Relaxed structures: Sn2GeN4

In Sn2GeN4, every N atom was replaced by P or As. Each began in the structure of Sn2GeN4, and the atoms and the lattice relaxed within its symmetry.

Sn2GeN4 (P21/m), relaxed in PBE (VASP):
{"group": "P2_1/m", "cell": {"a": 8.651, "b": 3.357, "c": 8.729, "beta": 119.31}, "sites": [["Ge", "2e", 0.4113, 0.75, 0.2408], ["N", "2e", 0.0176, 0.75, 0.327], ["N", "2e", 0.3229, 0.75, 0.9967], ["N", "2e", 0.3396, 0.25, 0.2968], ["N", "2e", 0.344, 0.25, 0.6691], ["Sn", "2e", 0.171, 0.25, 0.4038], ["Sn", "2e", 0.2523, 0.25, 0.8458]]}

Sn2GeN4 (P21/m), relaxed in LAK (VASP):
{"group": "P2_1/m", "cell": {"a": 8.617, "b": 3.342, "c": 8.669, "beta": 119.32}, "sites": [["Ge", "2e", 0.4126, 0.75, 0.2384], ["N", "2e", 0.022, 0.75, 0.3258], ["N", "2e", 0.3196, 0.75, 0.9938], ["N", "2e", 0.3426, 0.25, 0.2965], ["N", "2e", 0.3428, 0.25, 0.6697], ["Sn", "2e", 0.1746, 0.25, 0.4032], ["Sn", "2e", 0.2474, 0.25, 0.8435]]}

Sn2GeP4 (P21/m), unstable to distortion according to a learned potential, relaxed in PBEsol (our DFT code):
{"group": "P2_1/m", "cell": {"a": 10.324, "b": 3.994, "c": 10.362, "beta": 118.96}, "sites": [["Ge", "2e", 0.233, 0.25, 0.4121], ["P", "2e", 0.0127, 0.75, 0.631], ["P", "2e", 0.3246, 0.25, 0.6649], ["P", "2e", 0.3633, 0.75, 0.4172], ["P", "2e", 0.3889, 0.25, 0.034], ["Sn", "2e", 0.1597, 0.25, 0.7814], ["Sn", "2e", 0.399, 0.75, 0.19]]}

Sn2GeP4 (P21/m), unstable to distortion according to a learned potential, relaxed in PBE (VASP):
{"group": "P2_1/m", "cell": {"a": 10.528, "b": 4.061, "c": 10.567, "beta": 119.25}, "sites": [["Ge", "2e", 0.2314, 0.25, 0.4115], ["P", "2e", 0.0141, 0.75, 0.6349], ["P", "2e", 0.3257, 0.25, 0.664], ["P", "2e", 0.3578, 0.75, 0.4113], ["P", "2e", 0.3852, 0.25, 0.0348], ["Sn", "2e", 0.1621, 0.25, 0.7797], ["Sn", "2e", 0.3986, 0.75, 0.1896]]}

Sn2GeP4 (P21/m), unstable to distortion according to a learned potential, relaxed in LAK (VASP):
{"group": "P2_1/m", "cell": {"a": 10.586, "b": 4.046, "c": 10.664, "beta": 119.15}, "sites": [["Ge", "2e", 0.2315, 0.25, 0.4166], ["P", "2e", 0.0146, 0.75, 0.646], ["P", "2e", 0.3284, 0.25, 0.665], ["P", "2e", 0.3471, 0.75, 0.3977], ["P", "2e", 0.3735, 0.25, 0.0328], ["Sn", "2e", 0.1643, 0.25, 0.7764], ["Sn", "2e", 0.3986, 0.75, 0.1868]]}

Sn2GeAs4 (P21/m), unstable to distortion according to a learned potential, relaxed in r2SCAN (our DFT code):
{"group": "P2_1/m", "cell": {"a": 10.766, "b": 4.185, "c": 10.86, "beta": 118.55}, "sites": [["As", "2e", 0.0226, 0.75, 0.6359], ["As", "2e", 0.3261, 0.25, 0.6688], ["As", "2e", 0.3562, 0.75, 0.4182], ["As", "2e", 0.3885, 0.25, 0.0406], ["Ge", "2e", 0.2261, 0.25, 0.4146], ["Sn", "2e", 0.1618, 0.25, 0.7889], ["Sn", "2e", 0.3961, 0.75, 0.1941]]}

Sn2GeAs4 (P21/m), unstable to distortion according to a learned potential, relaxed in PBEsol (our DFT code):
{"group": "P2_1/m", "cell": {"a": 10.546, "b": 4.155, "c": 10.737, "beta": 118.18}, "sites": [["As", "2e", 0.0307, 0.75, 0.6283], ["As", "2e", 0.3286, 0.25, 0.6718], ["As", "2e", 0.3602, 0.75, 0.4274], ["As", "2e", 0.3992, 0.25, 0.0436], ["Ge", "2e", 0.2215, 0.25, 0.4151], ["Sn", "2e", 0.1613, 0.25, 0.794], ["Sn", "2e", 0.3892, 0.75, 0.1931]]}

Sn2GeAs4 (P21/m), unstable to distortion according to a learned potential, relaxed in PBE (VASP):
{"group": "P2_1/m", "cell": {"a": 10.837, "b": 4.237, "c": 10.963, "beta": 118.48}, "sites": [["As", "2e", 0.0283, 0.75, 0.6326], ["As", "2e", 0.3271, 0.25, 0.6688], ["As", "2e", 0.3572, 0.75, 0.422], ["As", "2e", 0.3956, 0.25, 0.043], ["Ge", "2e", 0.2219, 0.25, 0.4125], ["Sn", "2e", 0.1634, 0.25, 0.7916], ["Sn", "2e", 0.3933, 0.75, 0.1938]]}
